Relaxed structures: Tl2NiSnTe4

In Tl2NiSnTe4, every Sn atom was replaced by Zr or Pb. Each began in the structure of Tl2NiSnTe4, and the atoms and the lattice relaxed within its symmetry.

Tl2NiZrTe4 (I-42m), spin-polarized, unstable to distortion according to a learned potential, relaxed in r2SCAN (VASP) (doubtful):
{"group": "I-42m", "cell": {"a": 8.688, "c": 6.854}, "sites": [["Ni", "2b", 0, 0, 0.5], ["Te", "8i", 0.1664, 0.1664, 0.7303], ["Tl", "4c", 0, 0.5, 0], ["Zr", "2a", 0, 0, 0]]}
